Relaxed structures: La3ScO6

In La3ScO6, every La atom was replaced by Y or Bi. Each began in the structure of La3ScO6, and the atoms and the lattice relaxed within its symmetry.

La3ScO6 (P3m1), unstable to distortion according to a learned potential, relaxed in PBEsol (VASP):
{"group": "P3m1", "cell": {"a": 3.809, "c": 11.72}, "sites": [["La", "1a", 0, 0, 0.8698], ["La", "1c", "2/3", "1/3", 0.1316], ["La", "1c", "2/3", "1/3", 0.5986], ["O", "1a", 0, 0, 0.1995], ["O", "1a", 0, 0, 0.6675], ["O", "1b", "1/3", "2/3", 0.0152], ["O", "1b", "1/3", "2/3", 0.4862], ["O", "1c", "2/3", "1/3", 0.3424], ["O", "1c", "2/3", "1/3", 0.8201], ["Sc", "1a", 0, 0, 0.3692]]}

Y3ScO6 (P3m1), relaxed in PBEsol (VASP):
{"group": "P3m1", "cell": {"a": 3.581, "c": 11.405}, "sites": [["O", "1a", 0, 0, 0.1883], ["O", "1a", 0, 0, 0.6728], ["O", "1b", "1/3", "2/3", 0.0075], ["O", "1b", "1/3", "2/3", 0.4932], ["O", "1c", "2/3", "1/3", 0.3333], ["O", "1c", "2/3", "1/3", 0.8222], ["Sc", "1a", 0, 0, 0.3704], ["Y", "1a", 0, 0, 0.8723], ["Y", "1c", "2/3", "1/3", 0.1283], ["Y", "1c", "2/3", "1/3", 0.6117]]}

Y3ScO6 (P3m1), held on the lattice of La3ScO6, relaxed in PBEsol (VASP):
{"group": "P3m1", "cell": {"a": 3.809, "c": 11.72}, "sites": [["O", "1a", 0, 0, 0.189], ["O", "1a", 0, 0, 0.673], ["O", "1b", "1/3", "2/3", 0.0136], ["O", "1b", "1/3", "2/3", 0.499], ["O", "1c", "2/3", "1/3", 0.3307], ["O", "1c", "2/3", "1/3", 0.8241], ["Sc", "1a", 0, 0, 0.3626], ["Y", "1a", 0, 0, 0.8647], ["Y", "1c", "2/3", "1/3", 0.1301], ["Y", "1c", "2/3", "1/3", 0.6132]]}
